Tetragonal Ca2RuRhGe2 from first principles

This crystal was modelled from Sr2RuRhGe2 (P-4m2) by replacing Sr by Ca.

PBEsol: plane-wave DFT (our DFT code), gave the structure
PET-OMat-S: machine-learned potential, relaxed for itself

Computing times, on virtual CPUs of a shared AMD EPYC server
Method | k-points | One run
PBEsol (our DFT code) | 9×9×5 | 22 s on 1 CPU
r2SCAN-L (VASP) | 9×9×5 | not given
revTPSS (VASP) | 9×9×5 | not given
HSE06 (our DFT code) | 7×7×4 | 1.7 min on 2 CPUs
PET-OMat-S | n/a | under 1 s on 1 CPU
PBEsol+DMFT (w2dynamics) | 8×8×6 | not given
One run is the wall time to compute the 6-atom cell from scratch, at fixed geometry with those k-points, plus any analysis of its bands, orbitals and charges, which differs between methods. DMFT's k-points and times are for primitive cells, which can have fewer atoms, and one run covers its bands and all the iterations of its loop.

The plasma energy is the unscreened one, from the bands' slopes on the Fermi surface, which was sampled on a fine grid of its own, and not on the k-mesh. It is not the plasmon's energy, which is shifted by transitions between bands. Among metals that have been measured, Drude fits to optical data mostly come within 10% of such values for simple and noble metals. They are up to about 40% lower for transition metals and their compounds, and lower still for strongly correlated ones. The mean over directions is a root mean square. The resistivity is only the part that phonons cause in a perfect, ordered crystal, by the Boltzmann equation with harmonic phonons and no thermal expansion. In tests, half of 74 compounds measured 1.1 to 2 times r2SCAN's value, or 1.2 to 2.1 times PBEsol's, in part from their defects. A quarter measured more, carbides often several times as much, and a few about a third less than was computed. The mean over directions is the inverse of the mean conductivity, and is near a polycrystal's value.

The crystal is tetragonal, P-4m2 (No. 115), with a = 4.221 Å, c = 6.721 Å. Its sites are Ge 2g (1/2, 0, 0.194); Ca 2g (0, 1/2, 0.320); Ru 1a (0, 0, 0); Rh 1b (1/2, 1/2, 0).

Property | PBEsol | PET-OMat-S
Formation energy (eV/atom) | −0.683 | −0.653
Volume per atom (Å³) | 19.96 | 20.83
Resistivity from phonons at 300 K (mean over directions), in μΩ cm | 43.4 | n/a
Drude plasma energy (mean over directions), in eV | 2.76 | n/a

It has no band gap in PBEsol. It has none in HSE06 either. Dynamical mean-field theory (PBEsol+DMFT in w2dynamics; U = 4.5 eV and J = 0.67 eV on Rh d; U = 4.7 eV and J = 0.62 eV on Ru d) describes the paramagnet at 600 K. Such results depend on U and J. The paramagnet is a Fermi liquid. It has a mass enhancement of 1.0 and no large unscreened d moment.

At 0 K, PBEsol finds no imaginary vibration in a supercell of 108 atoms.